Relaxed structures: Ga2NP

Biaxial strain was applied to Ga2NP in the (0001) plane. Positive strain is tensile. The atoms and the rest of the lattice relaxed, so that the only stress is the imposed one.

Ga2NP (P3m1), relaxed in PBE+D4 (VASP):
{"group": "P3m1", "cell": {"a": 3.506, "c": 5.84}, "sites": [["Ga", "1a", 0, 0, 0.5387], ["Ga", "1c", "2/3", "1/3", 0.9674], ["N", "1a", 0, 0, 0.8745], ["P", "1c", "2/3", "1/3", 0.3695]]}

Ga2NP (P3m1), -1.5% biaxial strain in the (0001) plane, relaxed in PBE+D4 (VASP):
{"group": "P3m1", "cell": {"a": 3.454, "c": 5.882}, "sites": [["Ga", "1a", 0, 0, 0.5409], ["Ga", "1c", "2/3", "1/3", 0.9681], ["N", "1a", 0, 0, 0.8738], ["P", "1c", "2/3", "1/3", 0.3671]]}

Ga2NP (P3m1), -3% biaxial strain in the (0001) plane, relaxed in PBE+D4 (VASP):
{"group": "P3m1", "cell": {"a": 3.401, "c": 5.927}, "sites": [["Ga", "1a", 0, 0, 0.5433], ["Ga", "1c", "2/3", "1/3", 0.9689], ["N", "1a", 0, 0, 0.8731], ["P", "1c", "2/3", "1/3", 0.3647]]}

Ga2NP (P3m1), -4.5% biaxial strain in the (0001) plane, relaxed in PBE (Quantum ESPRESSO):
{"group": "P3m1", "cell": {"a": 3.392, "c": 6.029}, "sites": [["Ga", "1a", 0, 0, 0.5446], ["Ga", "1c", "2/3", "1/3", 0.9696], ["N", "1a", 0, 0, 0.8717], ["P", "1c", "2/3", "1/3", 0.3641]]}

Ga2NP (P3m1), -4.5% biaxial strain in the (0001) plane, relaxed in PBE+D4 (VASP):
{"group": "P3m1", "cell": {"a": 3.348, "c": 5.974}, "sites": [["Ga", "1a", 0, 0, 0.5455], ["Ga", "1c", "2/3", "1/3", 0.97], ["N", "1a", 0, 0, 0.8721], ["P", "1c", "2/3", "1/3", 0.3624]]}

Ga2NP (P3m1), -4.5% biaxial strain in the (0001) plane, other dimensions held, relaxed in PBE (Quantum ESPRESSO):
{"group": "P3m1", "cell": {"a": 3.392, "c": 5.898}, "sites": [["Ga", "1a", 0, 0, 0.5432], ["Ga", "1c", "2/3", "1/3", 0.9689], ["N", "1a", 0, 0, 0.8736], ["P", "1c", "2/3", "1/3", 0.3643]]}

Ga2NP (P3m1), -4.5% biaxial strain in the (0001) plane, other dimensions held, relaxed in PBE+D4 (VASP):
{"group": "P3m1", "cell": {"a": 3.348, "c": 5.84}, "sites": [["Ga", "1a", 0, 0, 0.544], ["Ga", "1c", "2/3", "1/3", 0.9689], ["N", "1a", 0, 0, 0.8743], ["P", "1c", "2/3", "1/3", 0.3628]]}
